Trigonal AgTiAl3 from first principles

AgTiAl3 was modelled from AgCuAl3 (P3m1; itself made from Cu2Al3 by substitution) by replacing Cu by Ti.

The geometry is from PBEsol (Quantum ESPRESSO, 50 Ry cutoff) under symmetry constraints. Values from the machine-learned potential PET-OMat-S follow a separate relaxation.

Computing times, on virtual CPUs of a shared server
Method | k-points | One run
PBEsol (Quantum ESPRESSO) | 11×11×8 | 2.1 min on 6 CPUs
PET-OMat-S | n/a | under 1 s on 1 CPU
One run is the wall time to compute the 5-atom cell from scratch, at fixed geometry with those k-points, plus any analysis of its bands, orbitals and charges, which differs between methods.

The density of states is a broadened average over interpolated bands, and can be 20% or more from the value at the Fermi level itself.

Method | Formation energy (eV/atom) | Volume per atom (Å³) | Bulk modulus (GPa) | Density of states at E_F (states/eV per atom)
PBEsol | −0.040 | 17.77 | n/a | 0.64
PET-OMat-S | −0.042 | 18.28 | 83 | n/a

It has no band gap in PBEsol. The force field EAM disagrees on the volume per atom, giving 19.92 Å³.

At 0 K, PET-OMat-S finds no imaginary vibration in a supercell of 40 atoms.

The crystal is trigonal (P3m1). Its primitive cell in POSCAR format:
AgTiAl3
1.0
4.3113 0 0
-2.1556 3.7337 0
0 0 5.5191
Al Ti Ag
3 1 1
Direct
0 0 0.9688
0.3333 0.6667 0.3794
0.6667 0.3333 0.6359
0.6667 0.3333 0.1536
0.3333 0.6667 0.8624